Relaxed structures: Hf3Co2Au3

In Hf3Co2Au3, a fraction x of the Au atoms was replaced by Cu. Every composition used one cell of 16 atoms with 6 of these sites, and the atoms and the lattice relaxed.

Hf3Co2Au3 (P-62m), relaxed in PBEsol:
{"group": "P-62m", "cell": {"a": 6.91, "c": 3.186}, "sites": [["Au", "3g", 0, 0.766, 0.5], ["Co", "2d", "1/3", "2/3", 0.5], ["Hf", "3f", 0, 0.4199, 0]]}

Hf3Co2CuAu2 (Ama2), relaxed in PBEsol:
{"group": "Ama2", "cell": {"a": 6.342, "b": 11.801, "c": 6.833}, "sites": [["Au", "4b", 0.25, 0.1118, 0.1182], ["Au", "4b", 0.25, 0.496, 0.2719], ["Co", "4b", 0.25, 0.1701, 0.5017], ["Co", "4b", 0.25, 0.3339, 0.9939], ["Cu", "4b", 0.25, 0.3826, 0.6166], ["Hf", "4a", 0, 0, 0.4169], ["Hf", "8c", 0.0012, 0.2112, 0.7904]]}

Hf3Co2Cu2Au (Ama2), relaxed in PBEsol:
{"group": "Ama2", "cell": {"a": 6.343, "b": 11.588, "c": 6.733}, "sites": [["Au", "4b", 0.25, 0.1076, 0.8904], ["Co", "4b", 0.25, 0.1687, 0.4962], ["Co", "4b", 0.25, 0.3356, 0.9998], ["Cu", "4b", 0.25, 0.3825, 0.3864], ["Cu", "4b", 0.25, 0.4975, 0.7317], ["Hf", "4a", 0, 0, 0.5776], ["Hf", "8c", 0.0006, 0.2068, 0.209]]}

Hf6Co4Cu5Au (Amm2), relaxed in PBEsol:
{"group": "Amm2", "cell": {"a": 6.364, "b": 11.559, "c": 6.616}, "sites": [["Au", "2b", 0.5, 0, 0.783], ["Co", "4d", 0, 0.1655, 0.5002], ["Co", "4e", 0.5, 0.1673, 0.4956], ["Cu", "2a", 0, 0, 0.7764], ["Cu", "4d", 0, 0.1124, 0.1105], ["Cu", "4e", 0.5, 0.1162, 0.1192], ["Hf", "4c", 0.248, 0, 0.4084], ["Hf", "8f", 0.2483, 0.2089, 0.7932]]}

Hf3Co2Cu3 (P-62m), relaxed in r2SCAN:
{"group": "P-62m", "cell": {"a": 6.636, "c": 3.188}, "sites": [["Co", "2d", "1/3", "2/3", 0.5], ["Cu", "3g", 0, 0.7769, 0.5], ["Hf", "3f", 0, 0.4125, 0]]}

Hf3Co2Cu3 (P-62m), relaxed in PBEsol:
{"group": "P-62m", "cell": {"a": 6.568, "c": 3.196}, "sites": [["Co", "2d", "1/3", "2/3", 0.5], ["Cu", "3g", 0, 0.7753, 0.5], ["Hf", "3f", 0, 0.4105, 0]]}
